Relaxed structures: SnPtSe4

The amount of Al in a sheet of SnPtSe4 was varied, by putting it in place of one Sn atom in cells of 36 and 24 atoms. In each cell the atoms and the in-plane lattice relaxed.

Al substituting for Sn in a sheet of SnPtSe4, 16.7% Al, relaxed in r2SCAN (VASP):
36
Lattice="6.5027 11.1652 0 -13.0054 0 0 0 0 15.9823" pbc="T T F"
Se -4.505 0.004 6.479
Se -10.937 0.102 6.517
Se 2.069 3.62 6.517
Se -4.505 3.718 6.479
Se 2.017 7.422 6.486
Se -4.486 7.465 6.486
Se -7.591 1.861 6.636
Se -0.95 1.861 6.6
Se -7.47 5.58 6.594
Se -0.958 5.574 6.595
Se -7.461 9.313 6.595
Se -0.967 9.307 6.594
Pt -12.978 0.015 7.993
Pt -6.53 0.015 7.989
Al -9.754 1.861 7.991
Sn -3.251 1.861 7.991
Pt -6.53 3.707 7.989
Pt 0.027 3.707 7.993
Sn -9.754 5.519 7.991
Sn -3.251 5.585 7.991
Pt -6.503 7.443 7.991
Pt 0 7.443 7.991
Sn 3.251 9.302 7.991
Sn -3.251 9.368 7.991
Se -11.917 1.861 9.346
Se -5.553 1.861 9.383
Se -5.545 5.574 9.388
Se 0.967 5.58 9.389
Se -5.535 9.307 9.389
Se 0.958 9.313 9.388
Se -1.998 0.004 9.504
Se -8.571 0.102 9.465
Se -8.571 3.62 9.465
Se -1.998 3.718 9.504
Se -8.519 7.422 9.497
Se -2.017 7.465 9.497

Al substituting for Sn in a sheet of SnPtSe4, 16.7% Al, relaxed in PBEsol (GPAW):
36
Lattice="6.471 11.0947 0 -12.942 0 0 0 0 15.9823" pbc="T T F"
Se -4.496 0.003 6.478
Se -10.893 0.106 6.514
Se 2.049 3.593 6.514
Se -4.496 3.695 6.478
Se -4.474 7.418 6.485
Se 1.997 7.375 6.485
Se -7.549 1.849 6.637
Se -0.937 1.849 6.606
Se -7.426 5.545 6.599
Se -0.944 5.537 6.602
Se -0.955 9.248 6.599
Se -7.415 9.256 6.602
Pt -12.915 0.015 7.994
Pt -6.498 0.015 7.988
Al -9.707 1.849 7.991
Sn -3.236 1.849 7.991
Pt -6.498 3.684 7.988
Pt 0.027 3.684 7.994
Sn -9.707 5.483 7.991
Sn -3.236 5.55 7.991
Pt -6.471 7.397 7.991
Pt 0 7.397 7.991
Sn 3.236 9.243 7.991
Sn -3.236 9.31 7.991
Se 1.078 1.849 9.345
Se -5.534 1.849 9.376
Se -5.527 5.537 9.38
Se 0.955 5.545 9.383
Se -5.516 9.248 9.383
Se 0.944 9.256 9.38
Se -1.975 0.003 9.504
Se -8.52 0.106 9.469
Se -8.52 3.593 9.469
Se -1.975 3.695 9.504
Se -8.468 7.375 9.497
Se -1.997 7.418 9.497

Al substituting for Sn in a sheet of SnPtSe4, 25% Al, relaxed in r2SCAN (VASP):
24
Lattice="-6.4929 7.3871 0 -6.4929 -7.3871 0 0 0 15.9823" pbc="T T F"
Se -4.432 -3.792 6.512
Se -4.504 -0.005 6.478
Se -10.925 0.098 6.512
Se -4.504 3.699 6.478
Se -7.448 -5.54 6.59
Se -7.459 -1.853 6.588
Se -7.587 1.847 6.629
Se -7.459 5.547 6.588
Pt -6.466 -3.704 7.991
Sn -3.246 -1.891 7.991
Sn -9.739 -1.802 7.991
Pt -12.959 0.01 7.991
Pt -6.52 0.01 7.991
Al -9.739 1.847 7.991
Sn -3.246 1.847 7.991
Pt -6.52 3.683 7.991
Se -5.399 -5.54 9.353
Se -5.527 -1.84 9.395
Se -5.538 1.847 9.392
Se -5.527 5.534 9.395
Se -8.481 -3.689 9.504
Se -1.989 -0.005 9.504
Se -8.554 0.098 9.471
Se -8.554 3.596 9.471

Al substituting for Sn in a sheet of SnPtSe4, 25% Al, relaxed in PBEsol (GPAW):
24
Lattice="-6.462 7.3346 0 -6.462 -7.3346 0 0 0 15.9823" pbc="T T F"
Se -4.42 -3.769 6.507
Se -4.496 -0.005 6.478
Se -10.882 0.102 6.507
Se -4.496 3.672 6.478
Se -7.404 -5.501 6.595
Se -7.416 -1.842 6.593
Se -7.547 1.834 6.63
Se -7.416 5.509 6.593
Pt -6.435 -3.678 7.991
Sn -3.231 -1.878 7.991
Sn -9.693 -1.789 7.991
Pt -12.897 0.011 7.991
Pt -6.489 0.011 7.991
Al -9.693 1.834 7.991
Sn -3.231 1.834 7.991
Pt -6.489 3.657 7.991
Se -5.377 -5.501 9.352
Se -5.508 -1.825 9.389
Se -5.52 1.834 9.387
Se -5.508 5.493 9.389
Se -8.428 -3.662 9.504
Se -1.966 -0.005 9.504
Se -8.504 0.102 9.476
Se -8.504 3.566 9.476
